Relaxed structures: CuGe2SnTe5

In CuGe2SnTe5, every Cu atom was replaced by Mg, Cd or Hg. Each began in the structure of CuGe2SnTe5, and the atoms and the lattice relaxed within its symmetry.

CdGe2SnTe5 (P3m1), held on the lattice of CuGe2SnTe5, relaxed in rev-vdW-DF2 (VASP):
{"group": "P3m1", "cell": {"a": 4.15, "c": 16.197}, "sites": [["Cd", "1a", 0, 0, 0.324], ["Ge", "1b", "1/3", "2/3", 0.8975], ["Ge", "1c", "2/3", "1/3", 0.1075], ["Sn", "1a", 0, 0, 0.6711], ["Te", "1a", 0, 0, 0.005], ["Te", "1b", "1/3", "2/3", 0.2093], ["Te", "1b", "1/3", "2/3", 0.566], ["Te", "1c", "2/3", "1/3", 0.4203], ["Te", "1c", "2/3", "1/3", 0.7994]]}
